Relaxed structures: NiCu3

In NiCu3, every Ni atom was replaced by Al, Ag or Pt. Each began in the structure of NiCu3, and the atoms and the lattice relaxed within its symmetry.

NiCu3 (Pmmm), relaxed in r2SCAN (VASP):
{"group": "Pmmm", "cell": {"a": 2.518, "b": 3.517, "c": 5.041}, "sites": [["Cu", "1c", 0, 0, 0.5], ["Cu", "2t", 0.5, 0.5, 0.2463], ["Ni", "1a", 0, 0, 0]]}

NiCu3 (Pmmm), relaxed in LDA (Quantum ESPRESSO):
{"group": "Pmmm", "cell": {"a": 2.472, "b": 3.464, "c": 4.95}, "sites": [["Cu", "1c", 0, 0, 0.5], ["Cu", "2t", 0.5, 0.5, 0.2467], ["Ni", "1a", 0, 0, 0]]}

NiCu3 (Pmmm), relaxed in MS1 (VASP):
{"group": "Pmmm", "cell": {"a": 2.523, "b": 3.467, "c": 5.02}, "sites": [["Cu", "1c", 0, 0, 0.5], ["Cu", "2t", 0.5, 0.5, 0.2458], ["Ni", "1a", 0, 0, 0]]}

AlCu3 (Pmmm), relaxed in r2SCAN (VASP):
{"group": "Pmmm", "cell": {"a": 2.76, "b": 3.31, "c": 5.319}, "sites": [["Al", "1a", 0, 0, 0], ["Cu", "1c", 0, 0, 0.5], ["Cu", "2t", 0.5, 0.5, 0.2547]]}

AlCu3 (Pmmm), relaxed in LDA (Quantum ESPRESSO):
{"group": "Pmmm", "cell": {"a": 2.699, "b": 3.331, "c": 5.156}, "sites": [["Al", "1a", 0, 0, 0], ["Cu", "1c", 0, 0, 0.5], ["Cu", "2t", 0.5, 0.5, 0.2555]]}

AgCu3 (Pmmm), relaxed in r2SCAN (VASP):
{"group": "Pmmm", "cell": {"a": 2.71, "b": 3.494, "c": 5.493}, "sites": [["Ag", "1a", 0, 0, 0], ["Cu", "1c", 0, 0, 0.5], ["Cu", "2t", 0.5, 0.5, 0.2748]]}

AgCu3 (Pmmm), relaxed in PBEsol (VASP):
{"group": "Pmmm", "cell": {"a": 2.686, "b": 3.503, "c": 5.421}, "sites": [["Ag", "1a", 0, 0, 0], ["Cu", "1c", 0, 0, 0.5], ["Cu", "2t", 0.5, 0.5, 0.2722]]}

AgCu3 (Pmmm), relaxed in LDA (Quantum ESPRESSO):
{"group": "Pmmm", "cell": {"a": 2.656, "b": 3.432, "c": 5.364}, "sites": [["Ag", "1a", 0, 0, 0], ["Cu", "1c", 0, 0, 0.5], ["Cu", "2t", 0.5, 0.5, 0.2732]]}

PtCu3 (Pmmm), relaxed in r2SCAN (VASP):
{"group": "Pmmm", "cell": {"a": 2.701, "b": 3.546, "c": 5.25}, "sites": [["Cu", "1c", 0, 0, 0.5], ["Cu", "2t", 0.5, 0.5, 0.2616], ["Pt", "1a", 0, 0, 0]]}

PtCu3 (Pmmm), relaxed in LDA (Quantum ESPRESSO):
{"group": "Pmmm", "cell": {"a": 2.662, "b": 3.459, "c": 5.187}, "sites": [["Cu", "1c", 0, 0, 0.5], ["Cu", "2t", 0.5, 0.5, 0.2632], ["Pt", "1a", 0, 0, 0]]}

PtCu3 (Pmmm), relaxed in MS1 (VASP):
{"group": "Pmmm", "cell": {"a": 2.675, "b": 3.493, "c": 5.232}, "sites": [["Cu", "1c", 0, 0, 0.5], ["Cu", "2t", 0.5, 0.5, 0.2616], ["Pt", "1a", 0, 0, 0]]}

AgCu3 (Pmmm), held on the lattice of NiCu3, relaxed in r2SCAN (VASP):
{"group": "Pmmm", "cell": {"a": 2.518, "b": 3.517, "c": 5.042}, "sites": [["Ag", "1a", 0, 0, 0], ["Cu", "1c", 0, 0, 0.5], ["Cu", "2t", 0.5, 0.5, 0.2677]]}

AgCu3 (Pmmm), held on the lattice of NiCu3, relaxed in PBEsol (VASP):
{"group": "Pmmm", "cell": {"a": 2.509, "b": 3.509, "c": 5.022}, "sites": [["Ag", "1a", 0, 0, 0], ["Cu", "1c", 0, 0, 0.5], ["Cu", "2t", 0.5, 0.5, 0.2667]]}

AgCu3 (Pmmm), held on the lattice of NiCu3, relaxed in LDA (Quantum ESPRESSO):
{"group": "Pmmm", "cell": {"a": 2.472, "b": 3.464, "c": 4.95}, "sites": [["Ag", "1a", 0, 0, 0], ["Cu", "1c", 0, 0, 0.5], ["Cu", "2t", 0.5, 0.5, 0.2671]]}
